Relaxed structures: Ti2SeS

The amount of Te in Ti2SeS was varied, by putting it in place of one Se atom in cells of 32 and 16 atoms. In each cell the atoms and the lattice relaxed.

Ti2SeS (Imm2), relaxed in r2SCAN (VASP):
{"group": "Imm2", "cell": {"a": 3.344, "b": 6.611, "c": 5.795}, "sites": [["S", "2b", 0, 0.5, 0.9975], ["Se", "2a", 0, 0, 0.0038], ["Ti", "4d", 0, 0.2442, 0.666]]}

Ti2SeS (Imm2), relaxed in LDA (CP2K):
{"group": "Imm2", "cell": {"a": 3.274, "b": 6.494, "c": 5.675}, "sites": [["S", "2b", 0, 0.5, 0.9972], ["Se", "2a", 0, 0, 0.0041], ["Ti", "4d", 0, 0.244, 0.666]]}

Te substituting for Se in Ti2SeS (Imm2), 12.5% Te, relaxed in r2SCAN (VASP):
{"group": "Fmm2", "cell": {"a": 13.302, "b": 13.451, "c": 11.657}, "sites": [["S", "8b", 0.25, 0.25, 0.4981], ["S", "8c", 0, 0.1248, 0.7473], ["S", "8c", 0, 0.1262, 0.2497], ["S", "8d", 0.2494, 0, 0.4988], ["Se", "4a", 0, 0, 0.5015], ["Se", "8c", 0, 0.2488, 0.5025], ["Se", "16e", 0.2498, 0.1258, 0.2526], ["Te", "4a", 0, 0, 0.0026], ["Ti", "8d", 0.1221, 0, 0.3331], ["Ti", "8d", 0.1244, 0, 0.8266], ["Ti", "16e", 0.1216, 0.2497, 0.8333], ["Ti", "16e", 0.1281, 0.1247, 0.583], ["Ti", "16e", 0.1308, 0.13, 0.0854]]}

Te substituting for Se in Ti2SeS (Imm2), 12.5% Te, relaxed in PBEsol (GPAW):
{"group": "Fmm2", "cell": {"a": 13.199, "b": 13.254, "c": 11.483}, "sites": [["S", "8b", 0.25, 0.25, 0.4979], ["S", "8c", 0, 0.1248, 0.7473], ["S", "8c", 0, 0.1261, 0.2494], ["S", "8d", 0.2498, 0, 0.4987], ["Se", "4a", 0, 0, 0.5017], ["Se", "8c", 0, 0.2489, 0.5027], ["Se", "16e", 0.2498, 0.1259, 0.2528], ["Te", "4a", 0, 0, 0.0027], ["Ti", "8d", 0.122, 0, 0.333], ["Ti", "8d", 0.1244, 0, 0.8268], ["Ti", "16e", 0.1214, 0.2497, 0.8334], ["Ti", "16e", 0.1283, 0.1247, 0.5829], ["Ti", "16e", 0.1309, 0.1298, 0.0853]]}

Te substituting for Se in Ti2SeS (Imm2), 12.5% Te, relaxed in LDA (CP2K):
{"group": "Fmm2", "cell": {"a": 13.068, "b": 13.172, "c": 11.415}, "sites": [["S", "8b", 0.25, 0.25, 0.4979], ["S", "8c", 0, 0.1248, 0.7471], ["S", "8c", 0, 0.1262, 0.2496], ["S", "8d", 0.2498, 0, 0.4987], ["Se", "4a", 0, 0, 0.5016], ["Se", "8c", 0, 0.2487, 0.5027], ["Se", "16e", 0.2497, 0.126, 0.2528], ["Te", "4a", 0, 0, 0.0026], ["Ti", "8d", 0.122, 0, 0.333], ["Ti", "8d", 0.1245, 0, 0.8264], ["Ti", "16e", 0.1214, 0.2496, 0.8334], ["Ti", "16e", 0.1284, 0.1246, 0.5829], ["Ti", "16e", 0.1311, 0.1301, 0.0855]]}

Te substituting for Se in Ti2SeS (Imm2), 25% Te, relaxed in r2SCAN (VASP):
{"group": "Fmm2", "cell": {"a": 6.762, "b": 13.376, "c": 11.72}, "sites": [["S", "8c", 0, 0.2495, 0.0017], ["S", "8d", 0.2484, 0, 0.2515], ["Se", "4a", 0, 0, 0.4978], ["Se", "8b", 0.25, 0.25, 0.247], ["Te", "4a", 0, 0, 0.9971], ["Ti", "8c", 0, 0.1218, 0.6666], ["Ti", "8c", 0, 0.1241, 0.1728], ["Ti", "16e", 0.2404, 0.131, 0.4148]]}

Te substituting for Se in Ti2SeS (Imm2), 25% Te, relaxed in PBEsol (GPAW):
{"group": "Fmm2", "cell": {"a": 6.661, "b": 13.274, "c": 11.539}, "sites": [["S", "8c", 0, 0.2488, 0.002], ["S", "8d", 0.2484, 0, 0.2517], ["Se", "4a", 0, 0, 0.4975], ["Se", "8b", 0.25, 0.25, 0.2467], ["Te", "4a", 0, 0, 0.9967], ["Ti", "8c", 0, 0.1216, 0.6667], ["Ti", "8c", 0, 0.1241, 0.1724], ["Ti", "16e", 0.2408, 0.1313, 0.415]]}

Te substituting for Se in Ti2SeS (Imm2), 25% Te, relaxed in LDA (CP2K):
{"group": "Fmm2", "cell": {"a": 6.625, "b": 13.144, "c": 11.479}, "sites": [["S", "8c", 0, 0.249, 0.0018], ["S", "8d", 0.2481, 0, 0.2517], ["Se", "4a", 0, 0, 0.4976], ["Se", "8b", 0.25, 0.25, 0.2468], ["Te", "4a", 0, 0, 0.9969], ["Ti", "8c", 0, 0.1217, 0.6667], ["Ti", "8c", 0, 0.1244, 0.1728], ["Ti", "16e", 0.2401, 0.1314, 0.4148]]}
